Tetragonal LaMnGa2 from first principles

LaMnGa2 was built from LaMnAl2 (P4/mmm; itself made from MnZn by substitution) by replacing Al by Ga.

Method
The geometry is from PBEsol (VASP, 500 eV cutoff) under symmetry constraints. Single-point runs followed with r2SCAN (GPAW) and LAK (VASP). Values from the machine-learned potential MACE-MPA-0 follow a separate relaxation.

Computing times, on virtual CPUs of a shared server
Method | k-points | One run
PBEsol (VASP) | 12×12×5 | not given
r2SCAN (GPAW) | 12×12×5 | 5.1 min on 4 CPUs
LAK (VASP) | 12×12×5 | not given
MACE-MPA-0 | n/a | under 1 s on 1 CPU
One run is the wall time to compute the 4-atom cell from scratch, at fixed geometry with those k-points, plus any analysis of its bands, orbitals and charges, which differs between methods.

A machine-learned potential finds that this structure, once disturbed, distorts and gains at least 15 meV per atom. The density of states is a broadened average over interpolated bands, and can be 20% or more from the value at the Fermi level itself. The formation energy's elemental references include antiferromagnetic fcc Mn. The Fermi velocity is from interpolated bands, which at times puts it 10 to 20% too low. The spins were started parallel, and another order may lie lower.

Structure
data_LaMnGa2
_symmetry_space_group_name_H-M 'P4/mmm'
_symmetry_Int_Tables_number 123
_cell_length_a 3.284
_cell_length_b 3.284
_cell_length_c 6.98
_cell_angle_alpha 90
_cell_angle_beta 90
_cell_angle_gamma 90
loop_
_atom_site_label
_atom_site_fract_x
_atom_site_fract_y
_atom_site_fract_z
Ga1 0.5 0.5 0.3125
Mn1 0 0 0.5
La1 0 0 0

Stability
At 0 K, MACE-MPA-0 finds a vibration that is very soft or unstable.

Properties
Property | PBEsol | MACE-MPA-0 | r2SCAN | LAK
Formation energy (eV/atom) | −0.247 | −0.279 | n/a | n/a
Spin moment per atom (μB) | 0.78 | n/a | 0.88 | 0.90
Volume per atom (Å³) | 18.82 | 20.18 | n/a | n/a
Bulk modulus (GPa) | n/a | 71 | n/a | n/a
Density of states at E_F (states/eV per atom) | 0.83 | n/a | 0.49 | 0.42
Mean Fermi velocity (10⁵ m/s) | 3.0 | n/a | 4.3 | 4.9

It has no band gap in PBEsol.